Relaxed structures from a DFT study of interstitial Zn in MgO (Fm-3m)

They can include metastable forms, forms that only their symmetry keeps from distorting, and reference structures, such as a clean host or a free molecule. Many lattices were held, and may come from another functional.

A supercell with the defect (32 Mg, 32 O and 1 Zn atoms, charge +2), relaxed in r2SCAN:
65
Lattice="0 8.3859 0 -8.3859 0 0 0 0 8.3859" pbc="T T T"
O -4.151 2.106 0.007
Mg -2.117 2.106 0.007
O -0.03 2.128 0.029
O -6.276 4.231 0.007
Mg -4.146 4.236 0.001
Mg -0.007 4.215 0.007
Mg -2.138 6.244 0.001
O -0.008 6.249 0.007
Mg -6.277 6.265 0.006
O -6.254 8.352 0.029
Mg -4.167 8.375 0.006
O -2.133 8.374 0.007
Mg -6.04 2.342 0.243
Mg -0.244 8.138 0.243
O -4.195 0.004 2.088
O -6.276 2.106 2.132
Mg -4.146 2.1 2.137
O -2.089 2.09 2.088
Mg -0.008 2.106 2.116
O -8.378 4.187 2.088
Mg -6.283 4.236 2.137
O -4.193 4.189 2.09
Mg -2.097 4.195 2.096
Mg -0.002 6.244 2.137
O -6.292 6.293 2.088
Mg -4.188 6.285 2.095
O -2.091 6.291 2.09
Mg -6.277 8.374 2.116
Mg -2.138 8.38 2.137
O -0.008 8.374 2.132
Mg -2.138 2.1 4.144
O -0.008 2.106 4.15
Mg -0.002 4.236 4.144
Mg -6.283 6.243 4.144
O -6.276 8.374 4.15
Mg -4.145 8.381 4.144
O -2.089 0.004 4.194
Mg -6.276 2.106 4.166
O -4.195 2.09 4.194
O -6.292 4.187 4.194
Mg -4.188 4.195 4.186
O -2.091 4.189 4.192
O -8.378 6.293 4.193
O -4.193 6.291 4.192
Mg -2.097 6.285 4.186
Mg -0.008 8.374 4.166
Mg -0.244 2.343 6.039
Mg -6.039 8.137 6.039
O -6.253 2.129 6.252
Mg -4.166 2.106 6.275
O -2.133 2.106 6.275
Mg -6.276 4.215 6.275
O -4.195 4.187 6.291
Mg -2.138 4.237 6.281
O -0.008 4.232 6.275
O -6.276 6.249 6.275
Mg -4.146 6.243 6.281
O -2.089 6.293 6.291
Mg -0.008 6.265 6.275
O -4.15 8.374 6.275
Mg -2.117 8.374 6.275
O -0.031 8.351 6.252
Zn -7.335 1.047 7.332
O -2.089 4.187 8.377
O -4.195 6.293 8.377

A supercell with the defect (108 Mg, 108 O and 1 Zn atoms, charge +2), relaxed in r2SCAN:
217
Lattice="0 12.5789 0 -12.5789 0 0 0 0 12.5789" pbc="T T T"
O -8.333 2.109 0.012
Mg -6.264 2.105 0.007
O -4.197 2.098 0
Mg -2.147 2.109 0.011
O -0.035 2.132 0.035
O -10.468 4.244 0.012
O -6.276 4.202 0.001
Mg -4.201 4.205 0.006
Mg -0.011 4.244 0.011
Mg -8.316 4.262 0.001
Mg -10.473 6.313 0.007
O -8.376 6.302 0.001
Mg -6.275 6.302 0.003
O -4.192 6.289 0
Mg -2.108 6.298 0.006
O 0 6.294 0
O -10.48 8.381 0
Mg -8.373 8.377 0.006
O -6.288 8.385 -0.001
Mg -4.205 8.373 0.003
O -2.105 8.373 0.001
Mg -0.007 8.361 0.007
Mg -10.469 10.431 0.011
Mg -2.165 10.413 0
O -0.012 10.43 0.012
Mg -6.28 10.47 0.006
O -4.205 10.473 0.001
O -10.446 12.543 0.035
Mg -8.334 12.566 0.011
O -6.284 12.577 0
Mg -4.216 12.571 0.007
O -2.147 12.565 0.012
Mg -10.223 2.354 0.258
Mg -0.257 12.32 0.257
O -8.386 0.007 2.095
O -10.468 2.11 2.147
O -6.276 2.099 2.104
Mg -4.201 2.104 2.108
O -2.095 2.089 2.095
Mg -0.012 2.109 2.147
O -12.571 4.192 2.095
O -8.387 4.191 2.094
Mg -6.276 4.204 2.107
O -4.189 4.193 2.096
Mg -2.103 4.201 2.103
O -10.479 6.302 2.105
Mg -8.374 6.302 2.107
O -6.287 6.29 2.097
Mg -4.194 6.291 2.102
O -2.096 6.286 2.096
Mg -0.006 6.298 2.108
Mg -10.474 8.377 2.108
O -8.385 8.389 2.096
Mg -6.287 8.384 2.102
O -4.193 8.385 2.097
Mg -2.107 8.373 2.107
O -0.002 8.373 2.105
O -10.489 10.483 2.095
Mg -8.377 10.474 2.103
O -6.292 10.482 2.096
Mg -4.205 10.471 2.107
O -2.094 10.484 2.094
Mg -10.469 12.566 2.147
Mg -6.28 12.572 2.107
O -4.205 12.576 2.104
O -0.013 12.565 2.147
Mg -8.316 2.098 2.165
Mg -10.48 4.262 2.165
Mg -0.001 10.412 2.164
Mg -2.165 12.577 2.164
O -6.288 -0.001 4.192
Mg -10.473 2.105 4.216
O -8.376 2.099 4.204
Mg -6.276 2.101 4.205
O -4.193 2.097 4.192
Mg -2.108 2.103 4.2
O -0.001 2.098 4.196
O -10.479 4.202 4.205
Mg -8.374 4.204 4.204
O -6.287 4.194 4.193
Mg -4.194 4.2 4.194
O -2.096 4.193 4.189
Mg -0.006 4.205 4.201
Mg -10.477 6.302 4.205
O -8.383 6.29 4.193
Mg -6.285 6.293 4.196
O -4.192 6.289 4.192
Mg -2.103 6.291 4.194
O 0 6.289 4.192
O -10.481 8.385 4.192
Mg -8.378 8.384 4.194
O -6.289 8.386 4.192
Mg -4.196 8.382 4.195
O -2.097 8.384 4.193
Mg -0.004 8.372 4.205
Mg -10.474 10.47 4.2
O -8.385 10.482 4.189
Mg -6.287 10.475 4.193
O -4.193 10.481 4.193
Mg -2.107 10.471 4.204
O -0.002 10.473 4.204
O -10.48 12.577 4.196
Mg -8.373 12.572 4.2
Mg -4.205 12.574 4.205
O -2.105 12.576 4.204
Mg -0.008 12.57 4.216
O -4.193 -0.001 6.288
O -10.48 2.097 6.283
Mg -8.373 2.103 6.28
O -6.288 2.097 6.288
Mg -4.206 2.1 6.275
O -2.105 2.098 6.275
Mg -0.008 2.104 6.264
Mg -10.474 4.205 6.28
O -8.385 4.193 6.291
Mg -6.287 4.2 6.287
O -4.193 4.194 6.287
Mg -2.107 4.204 6.276
O -0.002 4.202 6.276
O -10.481 6.289 6.288
Mg -8.378 6.291 6.287
O -6.288 6.289 6.288
Mg -4.196 6.293 6.285
O -2.097 6.29 6.287
Mg -0.004 6.302 6.275
Mg -10.477 8.372 6.275
O -8.384 8.384 6.287
Mg -6.285 8.382 6.285
O -4.192 8.385 6.288
Mg -2.103 8.384 6.286
O 0 8.385 6.288
O -10.48 10.473 6.275
Mg -8.374 10.471 6.276
O -6.288 10.48 6.287
Mg -4.194 10.475 6.286
O -2.096 10.481 6.291
Mg -0.007 10.47 6.279
Mg -10.474 12.57 6.264
O -8.376 12.576 6.276
Mg -6.276 12.574 6.275
Mg -2.108 12.571 6.279
O -0.001 12.577 6.283
Mg -10.469 2.109 8.333
Mg -2.165 2.098 8.315
O -0.013 2.109 8.333
Mg -0.001 4.262 8.315
Mg -10.48 10.412 8.315
O -10.468 12.565 8.333
Mg -8.316 12.577 8.315
Mg -0.011 12.566 8.333
O -2.095 0.006 8.385
O -8.386 2.089 8.385
Mg -6.28 2.103 8.373
O -4.205 2.098 8.376
O -10.489 4.192 8.385
Mg -8.377 4.2 8.377
O -6.292 4.193 8.384
Mg -4.205 4.204 8.373
O -2.094 4.191 8.386
Mg -10.474 6.298 8.373
O -8.385 6.286 8.384
Mg -6.287 6.291 8.378
O -4.193 6.29 8.383
Mg -2.107 6.301 8.373
O -0.002 6.302 8.376
O -10.479 8.373 8.376
Mg -8.374 8.373 8.373
O -6.288 8.384 8.383
Mg -4.194 8.384 8.378
O -2.096 8.388 8.384
Mg -0.007 8.377 8.372
O -12.571 10.482 8.385
O -8.387 10.483 8.386
Mg -6.276 10.471 8.373
O -4.189 10.481 8.384
Mg -2.104 10.474 8.377
O -6.276 12.576 8.376
Mg -4.201 12.571 8.373
Mg -0.258 2.354 10.222
Mg -10.223 12.32 10.223
O -10.445 2.132 10.445
O -0.035 12.542 10.445
Mg -8.334 2.108 10.469
O -6.284 2.097 10.48
Mg -4.216 2.104 10.473
O -2.147 2.109 10.468
Mg -10.469 4.244 10.469
O -8.386 4.192 10.488
Mg -6.28 4.205 10.474
O -4.205 4.202 10.479
O -0.012 4.244 10.468
Mg -2.165 4.262 10.48
O -10.48 6.294 10.48
Mg -8.373 6.298 10.474
O -6.288 6.289 10.481
Mg -4.205 6.302 10.477
O -2.105 6.302 10.479
Mg -0.007 6.313 10.473
Mg -10.473 8.361 10.473
O -8.376 8.373 10.479
Mg -6.275 8.372 10.477
O -4.193 8.385 10.481
Mg -2.108 8.377 10.474
O -0.001 8.381 10.48
O -10.468 10.43 10.468
Mg -8.316 10.412 10.48
Mg -0.012 10.43 10.469
O -6.276 10.473 10.479
Mg -4.201 10.47 10.474
O -2.095 10.482 10.488
O -8.333 12.565 10.468
Mg -6.264 12.57 10.473
O -4.197 12.577 10.48
Mg -2.147 12.566 10.469
Zn -11.53 1.048 11.529
O -2.095 4.192 12.571
O -8.386 10.483 12.571

A supercell with the defect (32 Mg, 32 O and 1 Zn atoms, charge +2), relaxed in HSE06 with r2SCAN's correction to the forces for the k-mesh:
65
Lattice="0 8.3936 0 -8.3936 0 0 0 0 8.3936" pbc="T T T"
O -4.154 2.108 0.007
Mg -2.118 2.107 0.006
O -0.029 2.129 0.028
O -6.282 4.235 0.007
Mg -4.148 4.242 0.001
Mg -0.007 4.218 0.006
Mg -2.142 6.248 0.001
Mg -6.283 6.271 0.006
O -0.008 6.254 0.007
O -6.261 8.36 0.028
Mg -4.171 8.382 0.006
O -2.135 8.382 0.007
Mg -6.041 2.347 0.246
Mg -0.247 8.142 0.246
O -4.199 0.004 2.09
O -6.282 2.108 2.134
Mg -4.148 2.102 2.141
O -2.092 2.092 2.09
Mg -0.007 2.107 2.117
O -8.386 4.191 2.09
Mg -6.288 4.242 2.141
O -4.197 4.193 2.092
Mg -2.099 4.199 2.098
Mg -0.002 6.248 2.141
O -6.298 6.298 2.09
Mg -4.191 6.291 2.098
O -2.093 6.297 2.092
Mg -6.283 8.382 2.117
Mg -2.142 8.388 2.141
O -0.008 8.382 2.134
Mg -2.142 2.102 4.147
Mg -0.002 4.242 4.147
Mg -6.288 6.248 4.147
Mg -4.148 8.388 4.147
O -2.092 0.004 4.197
Mg -6.283 2.107 4.17
O -4.199 2.092 4.197
O -0.008 2.108 4.152
O -6.298 4.191 4.197
Mg -4.191 4.198 4.19
O -2.093 4.193 4.196
O -8.386 6.298 4.197
O -4.197 6.297 4.196
Mg -2.099 6.291 4.19
O -6.282 8.382 4.153
Mg -0.007 8.382 4.17
Mg -0.248 2.348 6.04
Mg -6.042 8.142 6.041
O -6.26 2.129 6.259
Mg -4.171 2.107 6.281
O -2.135 2.108 6.281
Mg -6.282 4.218 6.281
O -4.199 4.191 6.297
Mg -2.142 4.242 6.287
O -0.008 4.236 6.281
Mg -4.148 6.248 6.287
O -6.282 6.254 6.281
O -2.092 6.298 6.297
Mg -0.007 6.271 6.281
O -4.154 8.382 6.281
Mg -2.118 8.382 6.281
O -0.029 8.36 6.259
Zn -7.342 1.049 7.34
O -2.092 4.191 8.384
O -4.199 6.298 8.384

A supercell with the defect (32 Mg, 32 O and 1 Zn atoms, charge +2), relaxed in PBEsol with r2SCAN's correction to the forces for the k-mesh:
65
Lattice="0 8.4158 0 -8.4158 0 0 0 0 8.4158" pbc="T T T"
O -4.162 2.113 0.006
Mg -2.123 2.111 0.005
O -0.03 2.136 0.029
O -6.299 4.249 0.006
Mg -0.006 4.229 0.005
Mg -4.159 4.253 0.001
Mg -6.301 6.288 0.005
Mg -2.148 6.265 0.001
O -0.007 6.268 0.006
O -6.277 8.382 0.028
Mg -4.183 8.406 0.005
O -2.143 8.404 0.006
Mg -6.058 2.352 0.246
Mg -0.247 8.164 0.245
O -4.211 0.004 2.095
O -6.299 2.113 2.142
Mg -4.159 2.107 2.146
O -2.096 2.097 2.095
Mg -0.006 2.111 2.122
O -8.407 4.201 2.095
O -4.208 4.204 2.097
Mg -2.104 4.209 2.103
Mg -6.305 4.253 2.146
O -6.315 6.316 2.095
Mg -4.203 6.308 2.103
O -2.098 6.314 2.097
Mg -0.002 6.265 2.146
Mg -6.301 8.406 2.122
Mg -2.147 8.41 2.146
O -0.007 8.404 2.142
O -2.096 0.004 4.21
Mg -6.3 2.111 4.181
O -4.211 2.097 4.21
Mg -2.148 2.107 4.158
O -0.007 2.113 4.161
O -6.315 4.201 4.21
Mg -4.203 4.209 4.202
O -2.098 4.204 4.207
Mg -0.002 4.253 4.158
O -8.408 6.316 4.21
Mg -6.305 6.265 4.158
O -4.208 6.314 4.207
Mg -2.104 6.308 4.202
O -6.299 8.405 4.162
Mg -4.159 8.41 4.158
Mg -0.006 8.406 4.181
Mg -0.247 2.353 6.057
Mg -6.059 8.165 6.058
O -6.276 2.136 6.275
Mg -4.183 2.111 6.299
O -2.143 2.113 6.298
Mg -6.3 4.229 6.299
O -4.211 4.201 6.314
O -0.007 4.249 6.298
Mg -2.147 4.253 6.304
O -6.299 6.268 6.298
Mg -4.159 6.265 6.304
O -2.096 6.316 6.314
Mg -0.006 6.288 6.299
O -4.163 8.405 6.298
Mg -2.123 8.406 6.299
O -0.03 8.382 6.275
Zn -7.362 1.052 7.359
O -2.096 4.201 8.406
O -4.211 6.316 8.406
